Relaxed structures: Ti2Rh

The amount of Sb in Ti2Rh was varied, by putting it in place of one Ti atom in cells of 27, 15 and 6 atoms. In each cell the atoms and the lattice relaxed.

Ti2Rh (I4/mmm), relaxed in vdW-DF3-opt1 (Quantum ESPRESSO):
{"group": "I4/mmm", "cell": {"a": 3.038, "c": 9.705}, "sites": [["Rh", "2a", 0, 0, 0], ["Ti", "4e", 0, 0, 0.3377]]}

Ti2Rh (I4/mmm), relaxed in LAK (VASP):
{"group": "I4/mmm", "cell": {"a": 3.09, "c": 9.96}, "sites": [["Rh", "2a", 0, 0, 0], ["Ti", "4e", 0, 0, 0.3386]]}

Sb substituting for Ti in Ti2Rh (I4/mmm), 5.56% Sb, relaxed in r2SCAN (VASP):
{"group": "I4mm", "cell": {"a": 9.155, "c": 9.922}, "sites": [["Rh", "2a", 0, 0, 0.6786], ["Rh", "8c", 0.1716, 0.1716, 0.1605], ["Rh", "8d", 0, 0.3333, 0.6683], ["Sb", "2a", 0, 0, 0.3278], ["Ti", "2a", 0, 0, 0.0081], ["Ti", "8c", 0.1664, 0.1664, 0.8308], ["Ti", "8c", 0.1666, 0.1666, 0.5073], ["Ti", "8d", 0, 0.3333, 0.3263], ["Ti", "8d", 0, 0.3356, 0.0032]]}

Sb substituting for Ti in Ti2Rh (I4/mmm), 5.56% Sb, relaxed in PBEsol (VASP):
{"group": "I4mm", "cell": {"a": 9.1, "c": 9.773}, "sites": [["Rh", "2a", 0, 0, 0.6794], ["Rh", "8c", 0.1718, 0.1718, 0.1602], ["Rh", "8d", 0, 0.3333, 0.6685], ["Sb", "2a", 0, 0, 0.3271], ["Ti", "2a", 0, 0, 0.0071], ["Ti", "8c", 0.1663, 0.1663, 0.5068], ["Ti", "8c", 0.1666, 0.1666, 0.8315], ["Ti", "8d", 0, 0.3331, 0.3269], ["Ti", "8d", 0, 0.3356, 0.0027]]}

Sb substituting for Ti in Ti2Rh (I4/mmm), 10% Sb, relaxed in r2SCAN (VASP):
{"group": "I4", "cell": {"a": 6.815, "c": 10.033}, "sites": [["Rh", "2a", 0, 0, 0.586], ["Rh", "8c", 0.1033, 0.3084, 0.1048], ["Sb", "2a", 0, 0, 0.9398], ["Ti", "2a", 0, 0, 0.2598], ["Ti", "8c", 0.0984, 0.2995, 0.7612], ["Ti", "8c", 0.1011, 0.299, 0.4376]]}

Sb substituting for Ti in Ti2Rh (I4/mmm), 10% Sb, relaxed in PBEsol (VASP):
{"group": "I4", "cell": {"a": 6.778, "c": 9.872}, "sites": [["Rh", "2a", 0, 0, 0.5859], ["Rh", "8c", 0.1039, 0.3088, 0.1049], ["Sb", "2a", 0, 0, 0.94], ["Ti", "2a", 0, 0, 0.2605], ["Ti", "8c", 0.099, 0.2995, 0.7617], ["Ti", "8c", 0.1012, 0.2993, 0.4368]]}

Sb substituting for Ti in Ti2Rh (I4/mmm), 25% Sb, relaxed in r2SCAN (VASP):
6
Lattice="-2.9822 2.9822 0 -2.9567 -2.9567 0 -1.4783 -1.4783 5.4203" pbc="T T T"
Rh -2.957 -2.957 0.048
Rh -2.969 0.013 0.059
Ti -4.448 -1.466 1.72
Ti -1.478 -1.478 1.696
Sb -2.957 -2.957 3.639
Ti -2.969 0.013 3.679

Sb substituting for Ti in Ti2Rh (I4/mmm), 25% Sb, relaxed in PBEsol (VASP):
6
Lattice="-2.9741 2.9741 0 -2.9483 -2.9483 0 -1.4741 -1.4741 5.3119" pbc="T T T"
Rh -2.948 -2.948 0.038
Rh -2.961 0.013 0.066
Ti -4.435 -1.461 1.692
Ti -1.474 -1.474 1.675
Sb -2.948 -2.948 3.567
Ti -2.961 0.013 3.586

Sb substituting for Ti in Ti2Rh (I4/mmm), 25% Sb, relaxed in vdW-DF3-opt1 (Quantum ESPRESSO):
6
Lattice="-2.9762 2.9762 0 -2.9499 -2.9499 0 -1.475 -1.475 5.3586" pbc="T T T"
Rh -2.95 -2.95 0.052
Rh -2.963 0.013 0.073
Ti -4.438 -1.462 1.702
Ti -1.475 -1.475 1.682
Sb -2.95 -2.95 3.586
Ti -2.963 0.013 3.622

Sb substituting for Ti in Ti2Rh (I4/mmm), 25% Sb, relaxed in LAK (VASP):
6
Lattice="-3.0228 3.0228 0 -2.9895 -2.9895 0 -1.4948 -1.4948 5.4821" pbc="T T T"
Rh -2.99 -2.99 0.047
Rh -3.006 0.017 0.058
Ti -4.501 -1.478 1.746
Ti -1.495 -1.495 1.72
Sb -2.99 -2.99 3.68
Ti -3.006 0.017 3.714
